Relaxed structures: SrRu2O6

The amount of Y in SrRu2O6 was varied, by putting it in place of one Ru atom in cells of 27 and 18 atoms. In each cell the atoms and the lattice relaxed.

SrRu2O6 (P-31m), relaxed in OFR2 (VASP):
{"group": "P-31m", "cell": {"a": 5.256, "c": 5.067}, "sites": [["O", "6k", 0, 0.3841, 0.2971], ["Ru", "2d", "1/3", "2/3", 0.5], ["Sr", "1a", 0, 0, 0]]}

Y substituting for Ru in SrRu2O6 (P-31m), 16.7% Y, spin-polarized, relaxed in r2SCAN (VASP):
{"group": "R32", "cell": {"a": 9.2, "c": 15.675}, "sites": [["O", "18f", 0.0722, 0.8684, 0.5978], ["O", "18f", 0.0794, 0.845, 0.9262], ["O", "18f", 0.0924, 0.8851, 0.2714], ["Ru", "6c", 0, 0, 0.3359], ["Ru", "9d", 0, 0.6611, 0], ["Sr", "9e", 0, 0.3289, 0.5], ["Y", "3a", 0, 0, 0]]}

Y substituting for Ru in SrRu2O6 (P-31m), 16.7% Y, spin-polarized, relaxed in PBEsol (Quantum ESPRESSO):
{"group": "R32", "cell": {"a": 9.19, "c": 15.363}, "sites": [["O", "18f", 0.0709, 0.8672, 0.098], ["O", "18f", 0.0769, 0.8458, 0.4236], ["O", "18f", 0.0878, 0.8821, 0.7718], ["Ru", "6c", 0, 0, 0.1636], ["Ru", "9e", 0, 0.6625, 0.5], ["Sr", "9d", 0, 0.3332, 0], ["Y", "3b", 0, 0, 0.5]]}

Y substituting for Ru in SrRu2O6 (P-31m), 16.7% Y, spin-polarized, relaxed in OFR2 (VASP):
{"group": "R32", "cell": {"a": 9.191, "c": 15.423}, "sites": [["O", "18f", 0.0707, 0.8672, 0.597], ["O", "18f", 0.0778, 0.8461, 0.924], ["O", "18f", 0.0895, 0.8834, 0.2712], ["Ru", "6c", 0, 0, 0.3363], ["Ru", "9d", 0, 0.6624, 0], ["Sr", "9e", 0, 0.3306, 0.5], ["Y", "3a", 0, 0, 0]]}

Y substituting for Ru in SrRu2O6 (P-31m), 25% Y, relaxed in r2SCAN (VASP):
{"group": "P312", "cell": {"a": 5.368, "c": 10.314}, "sites": [["O", "6l", 0.0001, 0.3903, 0.402], ["O", "6l", 0.3818, 0.0454, 0.8944], ["Ru", "1d", "1/3", "2/3", 0.5], ["Ru", "1e", "2/3", "1/3", 0], ["Ru", "1f", "2/3", "1/3", 0.5], ["Sr", "2g", 0, 0, 0.256], ["Y", "1c", "1/3", "2/3", 0]]}

Y substituting for Ru in SrRu2O6 (P-31m), 25% Y, relaxed in PBEsol (Quantum ESPRESSO):
{"group": "P312", "cell": {"a": 5.341, "c": 10.248}, "sites": [["O", "6l", 0.0001, 0.3879, 0.402], ["O", "6l", 0.3799, 0.0446, 0.8939], ["Ru", "1d", "1/3", "2/3", 0.5], ["Ru", "1e", "2/3", "1/3", 0], ["Ru", "1f", "2/3", "1/3", 0.5], ["Sr", "2g", 0, 0, 0.2554], ["Y", "1c", "1/3", "2/3", 0]]}

Y substituting for Ru in SrRu2O6 (P-31m), 25% Y, relaxed in OFR2 (VASP):
{"group": "P312", "cell": {"a": 5.352, "c": 10.218}, "sites": [["O", "6l", 0.0001, 0.3891, 0.401], ["O", "6l", 0.3804, 0.0442, 0.8933], ["Ru", "1d", "1/3", "2/3", 0.5], ["Ru", "1e", "2/3", "1/3", 0], ["Ru", "1f", "2/3", "1/3", 0.5], ["Sr", "2g", 0, 0, 0.2563], ["Y", "1c", "1/3", "2/3", 0]]}
